Crystal record: W2SnSe3S2Te (Cm)

W2SnSe3S2Te was derived from W2SnS5Te (Cm; itself made from WS2 by substitution) by replacing 60% of the S by Se in an ordered pattern.

How was it computed?
We optimised the atoms and lattice with plane-wave r2SCAN+rVV10 in our DFT code, keeping the symmetry. We then ran the hybrid HSE06 (our DFT code) on the result. For comparison we relaxed it with rVV10 (our DFT code).

Computing times, on virtual CPUs of a shared Intel Xeon server
Method | k-points | One run
r2SCAN+rVV10 (our DFT code) | 10×5×10 | 3.5 min on 4 CPUs
r2SCAN+rVV10 (VASP) | 10×5×10 | not given
rVV10 (our DFT code) | 10×5×10 | 4.5 min on 2 CPUs
r2SCAN (VASP) | 10×5×10 | not given
HISS (our DFT code) | 5×3×5 | 3.6 min on 2 CPUs
HSE06 (our DFT code) | 5×3×5 | 2.8 min on 2 CPUs
One run is the wall time to compute the 9-atom cell from scratch, at fixed geometry with those k-points, plus any analysis of its bands, orbitals and charges, which differs between methods.

Spin-orbit coupling is left out of the properties listed below, though the crystal holds Te and W. The formation energy's elemental references include the S8 molecule. The density of states is a broadened average over interpolated bands, and can be 20% or more from the value at the Fermi level itself.

Where are the atoms?
{"space_group": "Cm (No. 8)", "abc_angstrom": [17.504, 3.417, 7.372], "angles": [90, 109.22, 90], "sites": [["Se", "2a", 0.6064, 0, 0.9606], ["S", "2a", 0.4964, 0, 0.2447], ["S", "2a", 0.9672, 0, 0.6629], ["Se", "2a", 0.8511, 0, 0.9313], ["Se", "2a", 0.1523, 0, 0.5792], ["Sn", "2a", 0.3601, 0, 0.6646], ["Te", "2a", 0.2562, 0, 0.2736], ["W", "2a", 0.638, 0, 0.3185], ["W", "2a", 0.0096, 0, 0.0211]]}

What does the calculation predict?
Method | Band gap (eV) | Formation energy (eV/atom) | Volume per atom (Å³) | Density of states within 0.4 eV of E_F (states/eV per atom)
r2SCAN+rVV10 | 0.30 | −0.387 | 23.13 | n/a
HSE06 | 0.61 | n/a | n/a | n/a
rVV10 | 0.00 | −0.299 | 23.90 | 0.29

In r2SCAN+rVV10 the gap is indirect. r2SCAN in our DFT code has no result, as its electronic state failed the program's own checks.

What is known of its stability?
Its r2SCAN+rVV10 energy of mixing from W2SnS5Te and W2SnSe5Te in the Cm structure is −4 meV/atom.